Magnetic moments of Na8MnO6 (P63cm)

The starting structure is that of Li8CoO6 (P63cm), with Co replaced by Mn, and Li replaced by Na.

Method
VASP relaxed the atoms and the lattice in PBE+U, with PBE PAW potentials (O, Na_pv, Mn_pv), a 520 eV cutoff, Gaussian smearing of 0.05 eV, U = 3.9 eV on Mn d and 4×4×2 k-points along the computed cell's own vectors. r2SCAN was run once at that geometry, with no U, from the same starting spins. The spins are collinear and spin–orbit coupling is left out, so no moment has an orbital part. An atom's moment is the part within a sphere round it, so the atoms' moments needn't add up to the cell's. In a test, such moments on V to Ni lay typically 0.2 to 0.4 μB from measured ordered moments. In a test, a search of spin orders like the one below ended with antiparallel spins for three in four known antiferromagnets, and with parallel ones for seven in eight ferromagnets.

Computing times, on virtual CPUs of a shared Intel Xeon server
Method | k-points | Work | Runs | Total CPU time
PBE+U (VASP) | 4×4×2 | 1 cell of 30 atoms, relaxed | 5 | 81 min
r2SCAN (VASP) | 4×4×2 | 1 cell of 30 atoms, fixed geometry | 1 | 49 min
A total includes any relaxation, mostly from another method's geometry, and further runs for band edges, spin states, other properties or references, whose cells and meshes can differ.

The PBE+U formation energy is against the pure elements, each relaxed by the same method but with no U on Mn. It includes the fitted corrections of Wang et al. (2021) that the Materials Project uses: −0.687 eV for each O and −1.668 eV for each Mn. In a test on known compounds, such values lay typically 0.05 eV per atom from measured enthalpies, and over 0.18 in one case of ten. It doesn't show whether the crystal is stable against other compounds.

Structure
The crystal is hexagonal, P63cm (No. 185), with a = 6.344 Å, c = 12.867 Å. These and the sites are of the conventional cell, and the computed one has 30 atoms.

Element | Site | Position | Spin moment in PBE+U (μB) | Spin moment in r2SCAN (μB)
O | 6c | 0, 0.2680, 0.4509 | −0.04 | 0.02
O | 4b | 1/3, 2/3, 0.2224 | −0.01 | 0.00
O | 2a | 0, 0, 0.1479 | 0.06 | 0.11
Na | 6c | 0, 0.2919, 0.2688 | 0.00 | 0.00
Na | 6c | 0, 0.6128, 0.1253 | 0.00 | 0.00
Na | 4b | 1/3, 2/3, 0.4093 | 0.00 | 0.00
Mn | 2a | 0, 0, 0.4961 | 2.96 | 2.69

Results
Net spin moment of the 30-atom cell: PBE+U gives 6.00 μB, r2SCAN gives 6.00 μB
Formation energy: PBE+U gives −1.609 eV/atom
Volume: PBE+U gives 14.95 Å³ per atom

In PBE+U the state given has parallel spins, and a gap at the computed k-points. Its spins started with sizes of 5 μB on Mn. The crystal was first relaxed from a start with parallel spins, and one other pattern of signs was then tried at that geometry. The first state is the one given. The other had antiparallel spins that cancel, and lay within 1 meV per atom of Mn of it, above or below. So small a difference leaves the true order open. The relaxation kept the symmetry of the atoms and their starting spins. Any distortions of under 0.02 Å were then averaged out.